CsK2RbN2O16Br2 (C222)

This crystal was derived from Cs2NO8I (I-4m2; itself made from CsSeO4 by substitution) by replacing 50% of the Cs by K in an ordered pattern, then replacing I by Br, then replacing 50% of the Cs by Rb in an ordered pattern.

Structure relaxed by PBE in the program VASP. Relaxed separately: the machine-learned potential MACE-MPA-0.

Computing times, on virtual CPUs of a shared server
Method | k-points | One run
PBE (VASP) | 4×5×5 | 5.5 min on 8 CPUs
MACE-MPA-0 | n/a | under 1 s on 1 CPU
One run is the wall time to compute the 24-atom cell from scratch, at fixed geometry with those k-points, plus any analysis of its bands, orbitals and charges, which differs between methods.

A machine-learned potential finds that this structure, once disturbed, distorts and gains at least 8 meV per atom. The formation energy's elemental references include the Br2 molecule.

Method | Formation energy (eV/atom) | Volume per atom (Å³)
PBE | −0.289 | 18.04
MACE-MPA-0 | −0.521 | 18.67

It has no band gap in PBE. In GPAW, PBE gives a formation energy of −0.219 eV/atom.

At 0 K, MACE-MPA-0 finds a vibration that is very soft or unstable.

Orthorhombic, C222 (No. 21), with a = 7.780 Å, b = 14.076 Å, c = 7.907 Å
N 4k (1/4, 1/4, 0.228)
O 8l (0.153, 0.3073, 0.327), 8l (0.144, 0.1969, 0.129), 8l (0.123, 0.0663, 0.623), 8l (0.125, 0.5657, 0.121)
Br 2b (0, 1/2, 0), 2d (0, 0, 1/2)
K 4k (1/4, 3/4, 0.231)
Rb 2a (0, 0, 0)
Cs 2c (0, 1/2, 1/2)

Br has 4 O at 1.65 Å; N has 4 O at 1.35 to 1.36 Å.